Relaxed structures: Ga3Al2PAs4

One point defect at a time was put into Ga3Al2PAs4: P-on-Al antisite (next to 1 As and 3 P); O interstitial. The perfect cell has 30 atoms. Its lattice was held, and the atoms relaxed.

Ga3Al2PAs4 (Cm), relaxed in r2SCAN (VASP):
{"group": "Cm", "cell": {"a": 6.895, "b": 3.981, "c": 16.414, "beta": 98.05}, "sites": [["Al", "2a", 0.3018, 0.5, 0.4048], ["Al", "2a", 0.4008, 0, 0.2022], ["As", "2a", 0.049, 0.5, 0.647], ["As", "2a", 0.2512, 0.5, 0.2534], ["As", "2a", 0.3502, 0, 0.0511], ["As", "2a", 0.4495, 0.5, 0.8488], ["Ga", "2a", 0.0992, 0.5, 0.7978], ["Ga", "2a", 0.1985, 0, 0.5957], ["Ga", "2a", 0.4997, 0.5, 0.9996], ["P", "2a", 0.1501, 0, 0.4497]]}

Ga3Al2PAs4 (started in Cm), relaxed in PBEsol (VASP) (doubtful: it relaxed to a cell whose proportions differ from the given one's by over 8%):
{"group": "R3m", "cell": {"a": 3.979, "c": 48.722}, "sites": [["Al", "3a", 0, 0, 0.4007], ["Al", "3a", 0, 0, 0.8017], ["As", "3a", 0, 0, 0.3502], ["As", "3a", 0, 0, 0.549], ["As", "3a", 0, 0, 0.7512], ["As", "3a", 0, 0, 0.9496], ["Ga", "3a", 0, 0, 0.1986], ["Ga", "3a", 0, 0, 0.5993], ["Ga", "3a", 0, 0, 0.9998], ["P", "3a", 0, 0, 0.15]]}

A neutral P-on-Al antisite (next to 1 As and 3 P) in Ga3Al2PAs4 (Cm), 30-atom cell, relaxed in r2SCAN (VASP):
30
Lattice="0 -6.8952 0 -5.9714 3.4476 0 1.9905 -1.1492 -16.2518" pbc="T T T"
Ga 0.004 -4.593 -16.247
Ga -1.991 -1.154 -16.247
As 0.002 -4.595 -13.792
As -1.991 -1.151 -13.792
As -3.984 2.3 -13.797
Ga -3.982 -2.3 -12.954
Ga 0.001 -2.297 -12.954
Ga -1.993 1.151 -12.96
As -3.981 -2.303 -10.497
As 0.004 -2.296 -10.497
As -1.993 1.151 -10.501
Ga -1.986 -3.446 -9.657
Ga -3.98 -0.004 -9.657
Ga -0.004 0.002 -9.657
P -1.907 -3.4 -7.293
P -3.98 -0.096 -7.293
P -0.085 0.049 -7.294
Al 0 -4.597 -6.568
Al -1.99 -1.149 -6.568
P -3.98 2.298 -6.64
As -3.98 2.298 -4.172
As 0.001 -4.598 -4.116
As -1.989 -1.15 -4.116
Al -3.98 -2.29 -3.305
Al -0.006 -2.304 -3.305
Al -1.982 1.144 -3.305
As -3.981 -2.309 -0.844
As 0.009 -2.293 -0.844
As -2.001 1.155 -0.844
Ga -0.005 0.003 0

A neutral P-on-Al antisite (next to 1 As and 3 P) in Ga3Al2PAs4 (Cm), 30-atom cell, relaxed in PBEsol (VASP) (doubtful: it relaxed to a cell whose proportions differ from the given one's by over 8%):
30
Lattice="0 -6.8923 0 -5.9689 3.4462 0 1.9896 -1.1487 -16.2408" pbc="T T T"
Ga 0.005 -4.592 -16.234
Ga -1.99 -1.155 -16.234
Ga 1.984 -1.145 -16.237
As 0.002 -4.593 -13.78
As -1.99 -1.152 -13.78
As -3.983 2.299 -13.784
Ga -3.98 -2.298 -12.942
Ga 0.001 -2.297 -12.942
Ga -1.991 1.15 -12.949
As -3.98 -2.299 -10.486
As 0.001 -2.296 -10.486
As -1.991 1.15 -10.492
Ga -1.989 -3.446 -9.647
Ga -3.979 0 -9.647
Ga -0.002 0.001 -9.647
P -1.927 -3.411 -7.285
P -3.979 -0.072 -7.285
P -0.064 0.037 -7.286
Al 0 -4.595 -6.57
Al -1.99 -1.149 -6.57
P -3.979 2.297 -6.648
As -3.978 2.297 -4.19
As 0.001 -4.595 -4.117
As -1.989 -1.149 -4.117
Al -3.978 -2.294 -3.304
Al -0.003 -2.3 -3.304
Al -1.985 1.146 -3.305
As -3.979 -2.31 -0.84
As 0.011 -2.292 -0.84
As -2.001 1.155 -0.84

A neutral O interstitial in Ga3Al2PAs4 (Cm), 30-atom cell, relaxed in r2SCAN (VASP):
31
Lattice="0 -6.8952 0 -5.9714 3.4476 0 1.9905 -1.1492 -16.2518" pbc="T T T"
Ga -1.989 -1.103 -16.245
As -0.003 -4.632 -13.82
As -1.99 -1.172 -13.804
As -3.983 2.251 -13.836
Ga -3.983 -2.353 -13.027
Ga 0 -2.339 -12.995
Ga -1.994 1.117 -12.984
As -3.98 -2.428 -10.587
As 0.007 -2.398 -10.545
As -1.997 1.054 -10.537
Ga -3.981 -0.15 -9.757
Ga -1.988 -3.545 -9.722
Ga 0 -0.099 -9.727
P -1.937 -3.553 -7.356
P -3.98 -0.505 -7.433
P -0.051 -0.107 -7.36
O -3.98 0.875 -6.656
Al -0.078 -4.801 -6.606
Al -1.911 -1.351 -6.604
Al -3.98 -4.337 -6.429
As 0.013 -4.504 -4.157
As -2.003 -1.055 -4.155
As -3.981 -4.42 -4.003
Al -1.982 -5.645 -3.319
Al -0.009 -2.199 -3.322
Al -3.98 -2.15 -3.226
As -1.989 -5.721 -0.86
As -0.002 -2.279 -0.864
As -3.981 -2.243 -0.795
Ga -0.005 -6.881 -0.028
Ga -1.987 -3.428 -0.017

A neutral O interstitial in Ga3Al2PAs4 (Cm), 30-atom cell, relaxed in PBEsol (VASP) (doubtful: it relaxed to a cell whose proportions differ from the given one's by over 8%):
31
Lattice="0 -6.8923 0 -5.9689 3.4462 0 1.9896 -1.1487 -16.2408" pbc="T T T"
Ga -1.989 -1.095 -16.233
As -0.001 -4.625 -13.813
As -1.988 -1.163 -13.795
As -3.98 2.258 -13.826
Ga -3.979 -2.343 -13.016
Ga 0.002 -2.332 -12.991
Ga -1.992 1.124 -12.977
As -3.979 -2.413 -10.573
As 0.005 -2.39 -10.545
As -1.996 1.061 -10.535
Ga -1.987 -3.537 -9.723
Ga -3.981 -0.129 -9.744
Ga -0.002 -0.094 -9.728
P -1.938 -3.581 -7.366
P -3.979 -0.521 -7.426
P -0.051 -0.137 -7.37
Al -0.079 -4.827 -6.609
Al -1.91 -1.378 -6.608
O -3.979 0.831 -6.571
Al -3.979 -4.352 -6.426
As 0.015 -4.494 -4.164
As -2.003 -1.046 -4.162
As -3.979 -4.403 -3.995
Al -1.979 -5.634 -3.324
Al -0.011 -2.19 -3.326
Al -3.979 -2.132 -3.217
As -1.987 -5.717 -0.861
As -0.002 -2.276 -0.864
As -3.979 -2.238 -0.784
Ga -0.006 -6.876 -0.029
Ga -1.984 -3.426 -0.018
